Crystal record: RbKTe3 (Cmc21)

This crystal was built from RbKS3 (Cmc21; itself made from K2S3 by substitution) by replacing S by Te.

The geometry is from r2SCAN (VASP, 450 eV cutoff) under symmetry constraints. Single-point runs followed with the hybrid HSE06@PBE (GPAW). Values from PBEsol (VASP) and the machine-learned potential MACE-MPA-0 follow a separate relaxation.

Computing times, on virtual CPUs of a shared Intel Xeon server
Method | k-points | One run
r2SCAN (VASP) | 4×4×3 | not given
r2SCAN (GPAW) | 4×4×3 | 8.7 min on 6 CPUs
PBEsol (VASP) | 4×4×3 | not given
rSCAN (GPAW) | 4×4×3 | 9.7 min on 6 CPUs
HSE06@PBE (GPAW) | 2×2×2 | 92 s on 2 CPUs
MACE-MPA-0 | n/a | under 1 s on 1 CPU
One run is the wall time to compute the 10-atom cell from scratch, at fixed geometry with those k-points, plus any analysis of its bands, orbitals and charges, which differs between methods.

Spin-orbit coupling is left out of the properties listed below, though the crystal holds Te.

{"space_group": "Cmc21 (No. 36)", "abc_angstrom": [8.575, 11.307, 8.31], "angles": [90, 90, 90], "sites": [["Te", "8b", 0.2478, 0.1613, 0.0177], ["Te", "4a", 0, 0.214, 0.8078], ["K", "4a", 0, 0.0965, 0.3809], ["Rb", "4a", 0, 0.4163, 0.1667]]}

Property | Method and value
Band gap (eV) | r2SCAN gives 0.81, HSE06@PBE gives 1.08, PBEsol gives 0.49
Formation energy (eV/atom) | r2SCAN gives −0.867, PBEsol gives −0.694, MACE-MPA-0 gives −0.744
Volume per atom (Å³) | r2SCAN gives 40.29, PBEsol gives 37.70, MACE-MPA-0 gives 42.70
Bulk modulus (GPa) | MACE-MPA-0 gives 13
Harmonic-mean electron mass (m_e) | PBEsol gives 0.421
Harmonic-mean hole mass (m_e) | r2SCAN gives 0.91, PBEsol gives 0.48
Highest TO phonon at Γ (cm⁻¹) | PBEsol gives 154, MACE-MPA-0 gives 147

In r2SCAN the gap is indirect; the valence edge is mainly Te p; the conduction edge is mainly Te p.

At 0 K, PBEsol finds no imaginary vibration at the zone centre.